Relaxed structures: SrZnOTe

Films of SrZnOTe with (100) faces were cut to different thicknesses. Each has the bulk's composition, and bare surfaces. Indices refer to the conventional cell of the ordered crystal (Cmc21). The in-plane lattice was held at the bulk's, and all atoms relaxed.

SrZnOTe (Cmc21), relaxed in PBEsol:
{"group": "Cmc2_1", "cell": {"a": 4.237, "b": 13.67, "c": 6.376}, "sites": [["O", "4a", 0, 0.4428, 0.9363], ["Sr", "4a", 0, 0.1378, 0.5019], ["Te", "4a", 0, 0.1606, 0.0042], ["Zn", "4a", 0, 0.4455, 0.6264]]}

SrZnOTe (Cmc21), relaxed in r2SCAN:
{"group": "Cmc2_1", "cell": {"a": 4.289, "b": 13.766, "c": 6.431}, "sites": [["O", "4a", 0, 0.4423, 0.9362], ["Sr", "4a", 0, 0.1391, 0.5005], ["Te", "4a", 0, 0.1574, 0.0033], ["Zn", "4a", 0, 0.4481, 0.6287]]}

The (100) surface of SrZnOTe (Cmc21), 4.2 Å film, relaxed in HSE06:
16
Lattice="13.9403 0 0 0 6.4206 0 0 0 15.1186" pbc="T T F"
O 0.823 0.423 5.253
O 13.118 3.633 5.253
Zn 0.409 2.234 5.417
Zn 13.531 5.444 5.417
Sr 1.936 0.072 7.306
Sr 12.004 3.282 7.306
Te 5.251 0.041 7.471
Te 8.689 3.251 7.471
Te 12.221 0.041 7.648
Te 1.719 3.251 7.648
Sr 8.907 0.072 7.812
Sr 5.034 3.282 7.812
Zn 7.379 2.234 9.702
Zn 6.561 5.444 9.702
O 7.793 0.423 9.866
O 6.147 3.633 9.866

The (100) surface of SrZnOTe (Cmc21), 4.2 Å film, relaxed in PBEsol:
16
Lattice="13.6697 0 0 0 6.3757 0 0 0 15.1186" pbc="T T F"
O 0.859 0.388 5.241
O 12.811 3.575 5.241
Zn 0.337 2.158 5.431
Zn 13.332 5.346 5.431
Sr 1.89 0.115 7.341
Sr 11.779 3.303 7.341
Te 5.176 0.089 7.52
Te 8.494 3.277 7.52
Te 12.011 0.089 7.599
Te 1.659 3.277 7.599
Sr 8.725 0.115 7.777
Sr 4.944 3.303 7.777
Zn 7.172 2.158 9.688
Zn 6.498 5.346 9.688
O 7.694 0.388 9.878
O 5.976 3.575 9.878

The (100) surface of SrZnOTe (Cmc21), 4.2 Å film, relaxed in r2SCAN:
16
Lattice="13.7645 0 0 0 6.4309 0 0 0 15.1186" pbc="T T F"
O 0.824 0.417 5.236
O 12.941 3.633 5.236
Zn 0.369 2.21 5.401
Zn 13.395 5.425 5.401
Sr 1.883 0.089 7.346
Sr 11.882 3.304 7.346
Te 5.19 0.058 7.495
Te 8.574 3.273 7.495
Te 12.073 0.058 7.624
Te 1.692 3.273 7.624
Sr 8.765 0.089 7.772
Sr 5 3.304 7.772
Zn 7.252 2.21 9.717
Zn 6.513 5.425 9.717
O 7.706 0.417 9.882
O 6.058 3.633 9.882

The (100) surface of SrZnOTe (Cmc21), 6.4 Å film, relaxed in HSE06:
24
Lattice="13.9403 0 0 0 6.4206 0 0 0 17.2371" pbc="T T F"
Te 8.844 3.193 6.188
Te 5.096 6.403 6.188
Sr 8.596 0.018 6.575
Sr 5.344 3.228 6.575
O 0.792 0.354 6.946
O 13.148 3.564 6.946
Zn 0.36 2.139 7.031
Zn 13.58 5.349 7.031
Te 11.458 0.041 8.619
Sr 2.545 0.064 8.619
O 7.718 0.577 8.619
Zn 7.862 2.639 8.619
Te 2.482 3.252 8.619
Sr 11.396 3.275 8.619
O 6.222 3.787 8.619
Zn 6.078 5.849 8.619
Zn 0.36 2.139 10.206
Zn 13.58 5.349 10.206
O 0.792 0.354 10.291
O 13.148 3.564 10.291
Sr 8.596 0.018 10.663
Sr 5.344 3.228 10.663
Te 8.844 3.193 11.05
Te 5.096 6.403 11.05

The (100) surface of SrZnOTe (Cmc21), 6.4 Å film, relaxed in PBEsol:
24
Lattice="13.6697 0 0 0 6.3757 0 0 0 17.2371" pbc="T T F"
Te 8.666 3.183 6.206
Te 5.003 6.371 6.206
Sr 8.442 0.031 6.581
Sr 5.227 3.218 6.581
O 0.814 0.33 6.951
O 12.855 3.517 6.951
Zn 0.316 2.088 7.098
Zn 13.353 5.275 7.098
Sr 2.544 0.087 8.619
Te 11.262 0.07 8.619
O 7.588 0.58 8.619
Zn 7.72 2.626 8.619
Te 2.408 3.258 8.619
Sr 11.126 3.275 8.619
O 6.082 3.768 8.619
Zn 5.95 5.814 8.619
Zn 0.316 2.088 10.139
Zn 13.353 5.275 10.139
O 0.814 0.33 10.286
O 12.855 3.517 10.286
Sr 8.442 0.031 10.656
Sr 5.227 3.218 10.656
Te 8.666 3.183 11.031
Te 5.003 6.371 11.031

The (100) surface of SrZnOTe (Cmc21), 6.4 Å film, relaxed in r2SCAN:
24
Lattice="13.7645 0 0 0 6.4309 0 0 0 17.2371" pbc="T T F"
Te 8.733 3.214 6.189
Te 5.031 6.43 6.189
Sr 8.509 0.034 6.566
Sr 5.255 3.25 6.566
O 0.794 0.335 6.945
O 12.97 3.551 6.945
Zn 0.316 2.101 7.06
Zn 13.448 5.317 7.06
Sr 2.551 0.073 8.619
Te 11.341 0.053 8.619
O 7.625 0.604 8.619
Zn 7.758 2.653 8.619
Te 2.423 3.268 8.619
Sr 11.213 3.288 8.619
O 6.14 3.819 8.619
Zn 6.006 5.868 8.619
Zn 0.316 2.101 10.177
Zn 13.448 5.317 10.177
O 0.794 0.335 10.292
O 12.97 3.551 10.292
Sr 8.509 0.034 10.671
Sr 5.255 3.25 10.671
Te 8.733 3.214 11.049
Te 5.031 6.43 11.049

The (100) surface of SrZnOTe (Cmc21), 8.5 Å film, relaxed in HSE06:
32
Lattice="13.9403 0 0 0 6.4206 0 0 0 19.3557" pbc="T T F"
O 0.816 0.291 6.593
Te 8.707 3.185 6.56
O 13.124 3.502 6.593
Te 5.233 6.395 6.56
Zn 0.29 2.045 6.668
Zn 13.651 5.255 6.668
Sr 8.531 0.02 6.946
Sr 5.409 3.231 6.946
Te 11.601 0.079 8.223
Te 2.339 3.289 8.223
Sr 2.389 0.09 8.402
Sr 11.551 3.3 8.402
O 7.789 0.505 9.131
Zn 7.74 2.534 9.057
O 6.151 3.715 9.131
Zn 6.2 5.744 9.057
O 0.819 0.505 10.225
O 13.121 3.715 10.225
Zn 0.77 2.534 10.299
Zn 13.17 5.744 10.299
Sr 9.359 0.09 10.954
Sr 4.581 3.3 10.954
Te 4.631 0.079 11.133
Te 9.309 3.289 11.133
Sr 1.561 0.02 12.409
Sr 12.379 3.231 12.409
Zn 7.26 2.045 12.688
Zn 6.681 5.255 12.688
O 7.786 0.291 12.763
Te 1.737 3.185 12.795
O 6.154 3.502 12.763
Te 12.203 6.395 12.795

The (100) surface of SrZnOTe (Cmc21), 8.5 Å film, relaxed in PBEsol:
32
Lattice="13.6697 0 0 0 6.3757 0 0 0 19.3557" pbc="T T F"
O 0.849 0.236 6.621
Te 8.546 3.186 6.567
O 12.82 3.424 6.621
Te 5.123 6.374 6.567
Zn 0.197 1.935 6.748
Zn 13.473 5.123 6.748
Sr 8.383 0.044 6.943
Sr 5.287 3.232 6.943
Te 11.425 0.11 8.225
Te 2.244 3.297 8.225
Sr 2.38 0.116 8.451
Sr 11.29 3.304 8.451
Zn 7.603 2.539 9.033
Zn 6.067 5.727 9.033
O 7.658 0.521 9.111
O 6.012 3.709 9.111
O 0.823 0.521 10.245
O 12.847 3.709 10.245
Zn 0.768 2.539 10.323
Zn 12.901 5.727 10.323
Sr 9.215 0.116 10.904
Sr 4.455 3.304 10.904
Te 4.59 0.11 11.131
Te 9.079 3.297 11.131
Sr 1.548 0.044 12.413
Sr 12.122 3.232 12.413
Zn 7.032 1.935 12.608
Zn 6.638 5.123 12.608
O 7.684 0.236 12.735
O 5.986 3.424 12.735
Te 1.712 3.186 12.788
Te 11.958 6.374 12.788

The (100) surface of SrZnOTe (Cmc21), 8.5 Å film, relaxed in r2SCAN:
32
Lattice="13.7645 0 0 0 6.4309 0 0 0 19.3557" pbc="T T F"
Te 8.615 3.21 6.53
Te 5.15 6.425 6.53
O 0.824 0.258 6.594
O 12.94 3.474 6.594
Zn 0.216 1.976 6.693
Zn 13.549 5.191 6.693
Sr 8.451 0.04 6.898
Sr 5.314 3.255 6.898
Te 11.502 0.097 8.236
Te 2.263 3.312 8.236
Sr 2.375 0.106 8.439
Sr 11.39 3.321 8.439
Zn 7.639 2.548 9.015
Zn 6.126 5.763 9.015
O 7.696 0.529 9.087
O 6.068 3.744 9.087
O 0.814 0.529 10.268
Zn 0.757 2.548 10.341
O 12.951 3.744 10.268
Zn 13.008 5.763 10.341
Sr 9.257 0.106 10.917
Sr 4.507 3.321 10.917
Te 4.62 0.097 11.12
Te 9.145 3.312 11.12
Sr 1.568 0.04 12.458
Sr 12.196 3.255 12.458
Zn 7.098 1.976 12.662
Zn 6.667 5.191 12.662
O 7.706 0.258 12.761
Te 1.733 3.21 12.826
O 6.058 3.474 12.761
Te 12.032 6.425 12.826

The (100) surface of SrZnOTe (Cmc21), 10.6 Å film, relaxed in HSE06:
40
Lattice="13.9403 0 0 0 6.4206 0 0 0 21.4742" pbc="T T F"
Te 8.838 3.136 6.214
Te 5.102 6.346 6.214
Sr 5.28 3.174 6.622
Sr 8.661 6.384 6.622
O 0.789 0.328 6.772
Zn 0.371 2.116 6.846
O 13.152 3.538 6.772
Zn 13.569 5.326 6.846
Te 11.641 0.025 8.532
Te 2.299 3.236 8.532
Sr 2.251 0.047 8.644
Zn 7.763 2.507 8.565
Sr 11.689 3.258 8.644
Zn 6.178 5.718 8.565
O 7.757 0.489 8.69
O 6.184 3.699 8.69
Te 4.814 0.087 10.737
Sr 8.932 0.087 10.737
O 0.842 0.444 10.737
Zn 0.677 2.426 10.737
Sr 5.009 3.298 10.737
Te 9.126 3.298 10.737
O 13.098 3.655 10.737
Zn 13.263 5.636 10.737
Sr 2.251 0.047 12.83
O 7.757 0.489 12.784
Sr 11.689 3.258 12.83
O 6.184 3.699 12.784
Te 11.641 0.025 12.943
Zn 7.763 2.507 12.909
Te 2.299 3.236 12.943
Zn 6.178 5.718 12.909
Zn 0.371 2.116 14.628
Zn 13.569 5.326 14.628
O 0.789 0.328 14.702
O 13.152 3.538 14.702
Sr 5.28 3.174 14.852
Sr 8.661 6.384 14.852
Te 8.838 3.136 15.26
Te 5.102 6.346 15.26

The (100) surface of SrZnOTe (Cmc21), 10.6 Å film, relaxed in PBEsol:
40
Lattice="13.6697 0 0 0 6.3757 0 0 0 21.4742" pbc="T T F"
Te 8.684 3.127 6.257
Te 4.986 6.314 6.257
Sr 5.167 3.164 6.645
Sr 8.503 6.351 6.645
O 0.82 0.286 6.748
O 12.85 3.474 6.748
Zn 0.305 2.037 6.874
Zn 13.365 5.224 6.874
Te 11.466 0.047 8.54
Te 2.203 3.235 8.54
Zn 7.621 2.493 8.576
Zn 6.049 5.681 8.576
Sr 2.224 0.065 8.665
O 7.627 0.489 8.704
Sr 11.445 3.253 8.665
O 6.042 3.677 8.704
Te 4.75 0.116 10.737
Sr 8.787 0.112 10.737
O 0.857 0.442 10.737
Zn 0.668 2.415 10.737
Sr 4.882 3.3 10.737
Te 8.92 3.304 10.737
O 12.812 3.63 10.737
Zn 13.001 5.603 10.737
Sr 2.224 0.065 12.809
O 7.627 0.489 12.77
Sr 11.445 3.253 12.809
O 6.042 3.677 12.77
Te 11.466 0.047 12.935
Zn 7.621 2.493 12.899
Te 2.203 3.235 12.935
Zn 6.049 5.681 12.899
Zn 0.305 2.037 14.6
Zn 13.365 5.224 14.6
O 0.82 0.286 14.726
O 12.85 3.474 14.726
Sr 5.167 3.164 14.829
Sr 8.503 6.351 14.829
Te 8.684 3.127 15.218
Te 4.986 6.314 15.218

The (100) surface of SrZnOTe (Cmc21), 10.6 Å film, relaxed in r2SCAN:
40
Lattice="13.7645 0 0 0 6.4309 0 0 0 21.4742" pbc="T T F"
Te 8.754 3.155 6.21
Te 5.011 6.37 6.21
Sr 5.181 3.191 6.595
Sr 8.584 6.406 6.595
O 0.796 0.307 6.732
O 12.969 3.523 6.732
Zn 0.318 2.072 6.833
Zn 13.446 5.288 6.833
Te 11.535 0.034 8.53
Zn 7.66 2.513 8.538
Te 2.229 3.25 8.53
Zn 6.104 5.728 8.538
Sr 2.242 0.056 8.639
Sr 11.522 3.271 8.639
O 7.666 0.506 8.661
O 6.098 3.721 8.661
Te 4.805 0.103 10.737
Sr 8.804 0.103 10.737
O 0.848 0.444 10.737
Zn 0.651 2.414 10.737
Sr 4.96 3.318 10.737
Te 8.96 3.318 10.737
O 12.916 3.659 10.737
Zn 13.113 5.629 10.737
Sr 2.242 0.056 12.835
O 7.666 0.506 12.813
Sr 11.522 3.271 12.835
O 6.098 3.721 12.813
Te 11.535 0.034 12.944
Zn 7.66 2.513 12.937
Te 2.229 3.25 12.944
Zn 6.104 5.728 12.937
Zn 0.318 2.072 14.641
Zn 13.446 5.288 14.641
O 0.796 0.307 14.743
O 12.969 3.523 14.743
Sr 5.181 3.191 14.879
Sr 8.584 6.406 14.879
Te 8.754 3.155 15.264
Te 5.011 6.37 15.264
